YSc3B8 (P6/mmm)

YSc3B8 was derived from YB2 (P6/mmm) by replacing 75% of the Y by Sc in an ordered pattern.

VASP relaxed the cell in PBEsol, with PBE PAW potentials (B, Sc_sv, Y_sv), a 520 eV cutoff, Gaussian smearing of 0.1 eV.

Computing times, on virtual CPUs of a shared server
Method | k-points | One run
PBEsol (VASP) | 8×6×6 | 1.9 min on 1 CPU
One run is the wall time to compute the 12-atom cell from scratch, at fixed geometry with those k-points, plus any analysis of its bands, orbitals and charges, which differs between methods.

The thermal expansion is from quasi-harmonic theory to first order, for the perfect crystal. Against 85 measured crystals, PBEsol's mean coefficient was typically 8% off in insulators and 12% in metals, mostly too low, and one time in ten a quarter off or more. The phonons were computed in supercells, with k-meshes of their own and a smearing of 0.3 eV. The heat capacity is that of harmonic phonons and any free electrons at the static lattice, with the work of expansion. Against 97 measured crystals, PBEsol's heat capacity was typically 1.5% off, and one time in ten 5% or more.

Method | Formation energy (eV/atom) | Volume per atom (Å³) | Mean linear thermal expansion coefficient at 300 K (10⁻⁶/K) | Heat capacity at constant pressure at 300 K (J/(K·mol of atoms))
PBEsol | −0.800 | 10.38 | 5.83 | 16.9

It has no band gap in PBEsol, and the states at the Fermi level are mainly Sc d and B p.

At 0 K, PBEsol finds no imaginary vibration at the zone centre. Its PBEsol energy of mixing from YB2 and ScB2 in the P6/mmm structure is +23 meV/atom.

The crystal is hexagonal (P6/mmm). Its primitive cell in extended XYZ format, in Å:
12
Lattice="0 0 3.5835 6.3343 0 0 3.1672 5.4857 0" pbc="T T T"
B 6.3 1.809 1.792
B 7.918 4.611 1.792
B 3.201 1.809 1.792
B 4.751 4.571 1.792
B 1.584 0.875 1.792
B 3.201 3.677 1.792
B 4.751 0.914 1.792
B 6.3 3.677 1.792
Sc 0 0 0
Sc 3.167 0 0
Sc 4.751 2.743 0
Y 1.584 2.743 0